Computed properties of TiCu2Al4 (R3m)

The starting structure is that of Al (Fm-3m), with 2/7 of the Al replaced by Cu and 1/7 of the Al replaced by Ti in one ordered arrangement.

The geometry is from r2SCAN (our DFT code, 500 eV cutoff) under symmetry constraints. Single-point runs followed with the hybrid HSE06 (our DFT code). Values from PBEsol (our DFT code) and the machine-learned potential PET-OMAD-S follow a separate relaxation.

Computing times, on virtual CPUs of a shared AMD EPYC server
Method | k-points | One run
r2SCAN (our DFT code) | 14×14×14 | 1.7 min on 2 CPUs
r2SCAN (VASP) | 14×14×14 | not given
PBEsol (our DFT code) | 14×14×14 | 98 s on 1 CPU
r2SCAN+rVV10 (our DFT code) | 14×14×14 | 1.9 min on 1 CPU
HSE06 (our DFT code) | 13×13×13 | 96 s on 16 CPUs
PET-OMAD-S | n/a | under 1 s on 1 CPU
One run is the wall time to compute the 7-atom cell from scratch, at fixed geometry with those k-points, plus any analysis of its bands, orbitals and charges, which differs between methods.

HSE06 tends to make a metal's bands too wide and its moments too large, so a GGA is often nearer to measurement. The density of states is a broadened average over interpolated bands, and can be 20% or more from the value at the Fermi level itself.

The crystal is trigonal, R3m (No. 160, hexagonal axes), with a = 2.814 Å, c = 45.288 Å. Its sites are Al 3a (0, 0, 0.0062), 3a (0, 0, 0.1368), 3a (0, 0, 0.8538), 3a (0, 0, 0.5712); Ti 3a (0, 0, 0.2879); Cu 3a (0, 0, 0.7172), 3a (0, 0, 0.4270).

At 0 K, PBEsol finds no imaginary vibration at the zone centre.

Formation energy (eV/atom): r2SCAN gives −0.078, PBEsol gives −0.074, PET-OMAD-S gives −0.087
Volume per atom (Å³): r2SCAN gives 14.79, PBEsol gives 14.72, PET-OMAD-S gives 14.67
Bulk modulus (GPa): PET-OMAD-S gives 100
Density of states at E_F (states/eV per atom): r2SCAN gives 0.47, HSE06 gives 0.38, PBEsol gives 0.50
Highest phonon at Γ (cm⁻¹): PBEsol gives 337, PET-OMAD-S gives 339

It has no band gap in r2SCAN. It has none in HSE06 either.